RbKNaRhH6 (P3m1)

This crystal was derived from K2NaRhH6 (P-3m1) by replacing 50% of the K by Rb in an ordered pattern.

Method
The geometry is from r2SCAN (our DFT code, 500 eV cutoff) under symmetry constraints. Values from the hybrid HSE06 (our DFT code) and PBEsol (VASP) follow a separate relaxation.

Computing times, on virtual CPUs of a shared AMD EPYC server
Method | k-points | One run
r2SCAN (our DFT code) | 5×5×4 | 26 s on 1 CPU
PBEsol (VASP) | 5×5×4 | not given
r2SCAN (our DFT code, second run) | 5×5×4 | 52 s on 1 CPU
MS1 (VASP) | 5×5×4 | not given
DD-RSH-CAM (VASP) | 3×3×3 | not given
HSE06 (our DFT code) | 3×3×3 | 44 s on 1 CPU
PBEsol+DMFT (w2dynamics) | 6×6×6 | not given
One run is the wall time to compute the 10-atom cell from scratch, at fixed geometry with those k-points, plus any analysis of its bands, orbitals and charges, which differs between methods. One run of DD-RSH-CAM (VASP) leaves out the run for its permittivity. Semilocal runs correct the energies, forces and stresses of HSE06 (our DFT code) for a coarse k-mesh, and a single run's time leaves them out. DMFT's k-points and times are for primitive cells, which can have fewer atoms, and one run covers its bands and all the iterations of its loop.

The HSE06 k-mesh is coarse, which can put its gap about 0.05 eV off.

Structure
The crystal is trigonal (P3m1). Its primitive cell in POSCAR format:
RbKNaRhH6
1.0
5.9437 0 0
-2.9719 5.1474 0
0 0 5.6037
H Na Rb K Rh
6 1 1 1 1
Direct
0.1337 0.8663 0.6758
0.867 0.133 0.3344
0.1337 0.2674 0.6758
0.867 0.734 0.3344
0.7326 0.8663 0.6758
0.266 0.133 0.3344
0 0 0.0042
0.3333 0.6667 0.3116
0.6667 0.3333 0.6474
0 0 0.506

Stability
At 0 K, r2SCAN finds no imaginary vibration at the zone centre.

Properties
Property | Method and value
Band gap (eV) | r2SCAN gives 3.30, HSE06 gives 4.45, PBEsol gives 2.95
Formation energy (eV/atom) | r2SCAN gives −0.408, HSE06 gives −0.417, PBEsol gives −0.366
Volume per atom (Å³) | r2SCAN gives 17.14, HSE06 gives 17.43, PBEsol gives 16.92
Mean static permittivity | r2SCAN gives 5.9, PBEsol gives 6.2
Bulk modulus (GPa) | HSE06 gives 14, PBEsol gives 14
Harmonic-mean electron mass (m_e) | r2SCAN gives 0.861, HSE06 gives 0.825, PBEsol gives 0.872

In r2SCAN the gap is nearly direct; the valence edge is mainly Rh d. The hybrid DD-RSH-CAM in the program VASP disagrees on the band gap, giving 6.36 eV. Dynamical mean-field theory (PBEsol+DMFT in w2dynamics; U = 4.5 eV and J = 0.67 eV on Rh d) describes the paramagnet at 600 K. Such results depend on U and J, and a gap is typically 0.6 eV off. The paramagnet is an insulator, whose states are 56% Rh d just below the gap and 18% just above. It has a gap of about 3.1 eV and no large unscreened d moment.